Relaxed structures: Al2SiO5

A uniaxial stress strained Al2SiO5 along [001]. Positive strain is tensile. The atoms and the rest of the lattice relaxed, so that the only stress is the imposed one.

Al2SiO5 (Pnma), -1% uniaxial strain along [001], relaxed in PBEsol (VASP):
{"group": "Pnma", "cell": {"a": 7.724, "b": 5.797, "c": 7.443}, "sites": [["Al", "4a", 0, 0, 0], ["Al", "4c", 0.1575, 0.75, 0.6409], ["O", "4c", 0.0018, 0.75, 0.4766], ["O", "4c", 0.0672, 0.75, 0.8567], ["O", "4c", 0.093, 0.25, 0.8624], ["O", "8d", 0.2208, 0.5144, 0.1263], ["Si", "4c", 0.1613, 0.25, 0.6531]]}

Al2SiO5 (Pnma), +1% uniaxial strain along [001], relaxed in PBEsol (VASP):
{"group": "Pnma", "cell": {"a": 7.662, "b": 5.783, "c": 7.593}, "sites": [["Al", "4a", 0, 0, 0], ["Al", "4c", 0.154, 0.75, 0.6434], ["O", "4c", 0.0034, 0.75, 0.4755], ["O", "4c", 0.0668, 0.75, 0.8576], ["O", "4c", 0.0911, 0.25, 0.8609], ["O", "8d", 0.2221, 0.5138, 0.1265], ["Si", "4c", 0.159, 0.25, 0.6547]]}

Al2SiO5 (Pnma), +2% uniaxial strain along [001], relaxed in PBEsol (VASP):
{"group": "Pnma", "cell": {"a": 7.63, "b": 5.778, "c": 7.668}, "sites": [["Al", "4a", 0, 0, 0], ["Al", "4c", 0.1522, 0.75, 0.3555], ["O", "4c", 0.0043, 0.75, 0.5251], ["O", "4c", 0.0667, 0.75, 0.142], ["O", "4c", 0.0902, 0.25, 0.1398], ["O", "8d", 0.2228, 0.5136, 0.8734], ["Si", "4c", 0.1579, 0.25, 0.3445]]}

Al2SiO5 (Pnma), +2% uniaxial strain along [001], other dimensions held, relaxed in PBEsol (VASP):
{"group": "Pnma", "cell": {"a": 7.694, "b": 5.79, "c": 7.668}, "sites": [["Al", "4a", 0, 0, 0], ["Al", "4c", 0.1519, 0.75, 0.6444], ["O", "4c", 0.0031, 0.75, 0.4763], ["O", "4c", 0.0657, 0.75, 0.858], ["O", "4c", 0.0891, 0.25, 0.8593], ["O", "8d", 0.2237, 0.5136, 0.1258], ["Si", "4c", 0.1577, 0.25, 0.6545]]}
